Sn6GeSi5 (P3m1)

The starting structure is that of Si (P6_3/mmc), with 1/2 of the Si replaced by Sn and 1/12 of the Si replaced by Ge in one ordered arrangement.

How was it computed?
r2SCAN: meta-GGA DFT (VASP), gave the structure
PET-MAD-S 1.6: machine-learned potential, relaxed for itself
SOGGA: plane-wave DFT (VASP), relaxed for itself

Computing times, on virtual CPUs of a shared Intel Xeon server
Method | k-points | One run
r2SCAN (VASP) | 9×9×2 | not given
r2SCAN (GPAW) | 9×9×2 | 4.2 min on 8 CPUs
SOGGA (VASP) | 9×9×2 | not given
SCAN (VASP) | 9×9×2 | not given
HSE06 (VASP) | 8×8×2 | not given
PET-MAD-S 1.6 | n/a | under 1 s on 1 CPU
One run is the wall time to compute the 12-atom cell from scratch, at fixed geometry with those k-points, plus any analysis of its bands, orbitals and charges, which differs between methods. HSE06 (VASP) takes its exact exchange from every second k-point along each axis.

SOGGA is a GGA for solids, which keeps the gradient expansion to second order.

Where are the atoms?
{"space_group": "P3m1 (No. 156)", "abc_angstrom": [4.235, 4.235, 21.137], "angles": [90, 90, 120], "sites": [["Si", "1a", 0, 0, 0.0156], ["Si", "1b", 0.3333, 0.6667, 0.5406], ["Si", "1b", 0.3333, 0.6667, 0.653], ["Si", "1a", 0, 0, 0.6851], ["Si", "1a", 0, 0, 0.7975], ["Ge", "1b", 0.3333, 0.6667, 0.1835], ["Sn", "1a", 0, 0, 0.1391], ["Sn", "1b", 0.3333, 0.6667, 0.3079], ["Sn", "1a", 0, 0, 0.3655], ["Sn", "1a", 0, 0, 0.4991], ["Sn", "1b", 0.3333, 0.6667, 0.8393], ["Sn", "1b", 0.3333, 0.6667, 0.9739]]}

What is known of its stability?
At 0 K, PET-MAD-S 1.6 finds no imaginary vibration in a supercell of 48 atoms. In r2SCAN it is unstable against its elements.

What does the calculation predict?
Property | r2SCAN | PET-MAD-S 1.6 | SOGGA
Formation energy (eV/atom) | 0.159 | 0.154 | 0.136
Volume per atom (Å³) | 27.36 | 27.57 | 26.72
Bulk modulus (GPa) | n/a | 56 | n/a

It has no band gap in r2SCAN. It has none in HSE06 either.